SnSiGe5C (Pm)

This crystal was modelled from SnSi6C (Pm; itself made from Si by substitution) by replacing 83.3% of the Si by Ge in an ordered pattern.

How was it computed?
The DFT code relaxed the cell in r2SCAN, with the DFT code's soft PAW datasets, plane waves to 500 eV, Gaussian smearing of 0.1 eV. A copy was also relaxed with the machine-learned potential PET-MAD-S 1.6.

Computing times, on virtual CPUs of a shared AMD EPYC server
Method | k-points | One run
r2SCAN | 6×10×5 | 3.2 min on 1 CPU
HSE06 | 6×10×5 | 3.4 min on 8 CPUs
PET-MAD-S 1.6 | n/a | under 1 s on 1 CPU
One run is the wall time to compute the 8-atom cell from scratch, at fixed geometry with those k-points, plus any analysis of its bands, orbitals and charges, which differs between methods.

The formation energy's elemental references include diamond-cubic C.

What does the calculation predict?
Property | Method and value
Formation energy (eV/atom) | r2SCAN gives 0.335, PET-MAD-S 1.6 gives 0.346
Volume per atom (Å³) | r2SCAN gives 20.61, PET-MAD-S 1.6 gives 20.65
Bulk modulus (GPa) | PET-MAD-S 1.6 gives 74

It has no band gap in r2SCAN. It has none in HSE06 either.

What is known of its stability?
At 0 K, r2SCAN finds no imaginary vibration at the zone centre. In r2SCAN it is unstable against its elements.

Where are the atoms?
data_SnSiGe5C
_symmetry_space_group_name_H-M 'Pm'
_symmetry_Int_Tables_number 6
_cell_length_a 6.34
_cell_length_b 3.833
_cell_length_c 6.786
_cell_angle_alpha 90
_cell_angle_beta 90.22
_cell_angle_gamma 90
loop_
_atom_site_label
_atom_site_fract_x
_atom_site_fract_y
_atom_site_fract_z
C1 0.9399 0 0.1653
Si1 0.4347 0 0.8505
Ge1 0.5225 0.5 0.6638
Ge2 0.0608 0 0.8943
Ge3 0.4447 0.5 0.3128
Ge4 0.6182 0 0.1602
Ge5 0.0477 0.5 0.2876
Sn1 0.9315 0.5 0.6656

Si has 4 Ge at 2.36 to 2.40 Å; Sn has 4 Ge at 2.59 to 2.67 Å.